Relaxed structures: Hf2WSi3C6

In Hf2WSi3C6, every Hf atom was replaced by Ti or Nb. Each began in the structure of Hf2WSi3C6, and the atoms and the lattice relaxed within its symmetry.

Hf2WSi3C6 (P3m1), relaxed in PBEsol (Quantum ESPRESSO):
{"group": "P3m1", "cell": {"a": 3.244, "c": 16.384}, "sites": [["C", "1a", 0, 0, 0.3813], ["C", "1a", 0, 0, 0.8903], ["C", "1b", "1/3", "2/3", 0.0412], ["C", "1b", "1/3", "2/3", 0.7216], ["C", "1c", "2/3", "1/3", 0.1924], ["C", "1c", "2/3", "1/3", 0.5275], ["Hf", "1c", "2/3", "1/3", 0.3291], ["Hf", "1c", "2/3", "1/3", 0.6628], ["Si", "1a", 0, 0, 0.0063], ["Si", "1a", 0, 0, 0.4949], ["Si", "1b", "1/3", "2/3", 0.1596], ["W", "1b", "1/3", "2/3", 0.8392]]}

Ti2WSi3C6 (P3m1), relaxed in PBEsol (Quantum ESPRESSO):
{"group": "P3m1", "cell": {"a": 3.173, "c": 15.898}, "sites": [["C", "1a", 0, 0, 0.3772], ["C", "1a", 0, 0, 0.8886], ["C", "1b", "1/3", "2/3", 0.045], ["C", "1b", "1/3", "2/3", 0.7091], ["C", "1c", "2/3", "1/3", 0.2012], ["C", "1c", "2/3", "1/3", 0.5291], ["Si", "1a", 0, 0, 0.0086], ["Si", "1a", 0, 0, 0.4952], ["Si", "1b", "1/3", "2/3", 0.1673], ["Ti", "1c", "2/3", "1/3", 0.333], ["Ti", "1c", "2/3", "1/3", 0.6604], ["W", "1b", "1/3", "2/3", 0.8317]]}

Nb2WSi3C6 (P3m1), relaxed in PBEsol (Quantum ESPRESSO):
{"group": "P3m1", "cell": {"a": 3.172, "c": 16.421}, "sites": [["C", "1a", 0, 0, 0.3785], ["C", "1a", 0, 0, 0.8923], ["C", "1b", "1/3", "2/3", 0.0438], ["C", "1b", "1/3", "2/3", 0.7178], ["C", "1c", "2/3", "1/3", 0.1957], ["C", "1c", "2/3", "1/3", 0.526], ["Nb", "1c", "2/3", "1/3", 0.3265], ["Nb", "1c", "2/3", "1/3", 0.6605], ["Si", "1a", 0, 0, 0.0081], ["Si", "1a", 0, 0, 0.4989], ["Si", "1b", "1/3", "2/3", 0.1613], ["W", "1b", "1/3", "2/3", 0.8368]]}

Ti2WSi3C6 (P3m1), held on the lattice of Hf2WSi3C6, relaxed in r2SCAN (VASP):
{"group": "P3m1", "cell": {"a": 3.26, "c": 16.392}, "sites": [["C", "1a", 0, 0, 0.3777], ["C", "1a", 0, 0, 0.8872], ["C", "1b", "1/3", "2/3", 0.0435], ["C", "1b", "1/3", "2/3", 0.7113], ["C", "1c", "2/3", "1/3", 0.2002], ["C", "1c", "2/3", "1/3", 0.5303], ["Si", "1a", 0, 0, 0.0067], ["Si", "1a", 0, 0, 0.4952], ["Si", "1b", "1/3", "2/3", 0.1654], ["Ti", "1c", "2/3", "1/3", 0.3333], ["Ti", "1c", "2/3", "1/3", 0.6631], ["W", "1b", "1/3", "2/3", 0.8324]]}

Ti2WSi3C6 (P3m1), held on the lattice of Hf2WSi3C6, relaxed in PBEsol (Quantum ESPRESSO):
{"group": "P3m1", "cell": {"a": 3.244, "c": 16.383}, "sites": [["C", "1a", 0, 0, 0.3776], ["C", "1a", 0, 0, 0.8868], ["C", "1b", "1/3", "2/3", 0.0436], ["C", "1b", "1/3", "2/3", 0.7113], ["C", "1c", "2/3", "1/3", 0.2006], ["C", "1c", "2/3", "1/3", 0.5305], ["Si", "1a", 0, 0, 0.0068], ["Si", "1a", 0, 0, 0.4955], ["Si", "1b", "1/3", "2/3", 0.1658], ["Ti", "1c", "2/3", "1/3", 0.3331], ["Ti", "1c", "2/3", "1/3", 0.6625], ["W", "1b", "1/3", "2/3", 0.832]]}
